Relaxed structures: YTaO4

One point defect at a time was put into YTaO4: O vacancy (4-fold site); H interstitial. The perfect cell has 24 atoms. Its lattice was held, and the atoms relaxed.

A neutral O vacancy (4-fold site) in YTaO4 (P2/c), 24-atom cell, relaxed in PBE (VASP):
23
Lattice="0 -4.5473 5.3013 5.5391 5.148 0 -5.5391 5.148 0" pbc="T T T"
O -0.385 2.719 0.222
O -5.193 5.085 0.23
O 0.329 5.093 0.224
O -0.333 7.842 0.298
O -2.303 5.239 0.776
O 3.248 5.247 0.828
Y 1.498 1.461 1.554
Ta 4.511 4.038 1.596
Ta -1.055 4.06 1.558
Y 1.497 6.607 1.565
O -2.278 2.846 2.346
O 3.337 2.794 2.366
O -0.365 0.236 2.908
O 0.381 3.03 2.889
O -0.349 5.414 2.876
O -3.248 0.388 3.436
O 2.277 0.37 3.406
Ta 1.032 -0.805 4.191
Y -1.496 1.776 4.23
Ta 1.066 4.348 4.225
Y 4.025 1.737 4.264
O 2.231 -2.067 4.947
O 2.275 3.125 4.999

A neutral H interstitial in YTaO4 (P2/c), 24-atom cell, spin-polarized, relaxed in PBE (VASP):
25
Lattice="0 -4.5473 5.3013 5.5391 5.148 0 -5.5391 5.148 0" pbc="T T T"
O 0.256 5.307 0.101
O -0.533 2.707 0.165
O -5.206 5.166 0.179
O -0.437 7.984 0.171
O -2.308 5.342 0.74
O 3.193 5.321 0.723
Y 1.446 1.517 1.507
Ta 4.416 4.113 1.53
Ta -0.98 4.161 1.46
Y 1.468 6.75 1.53
O 3.181 2.899 2.306
O -2.335 3.082 2.336
O -0.399 0.299 2.839
O 0.342 3.077 2.837
O -0.362 5.459 2.834
O 0.255 -2.101 2.856
H -2.81 4.648 2.901
O 2.308 0.311 3.323
O -3.28 0.491 3.372
Y 4.002 1.815 4.14
Y -1.523 1.866 4.16
Ta 1.032 4.432 4.164
Ta 0.865 -0.829 4.321
O 2.224 3.193 4.937
O 2.218 -1.957 4.96
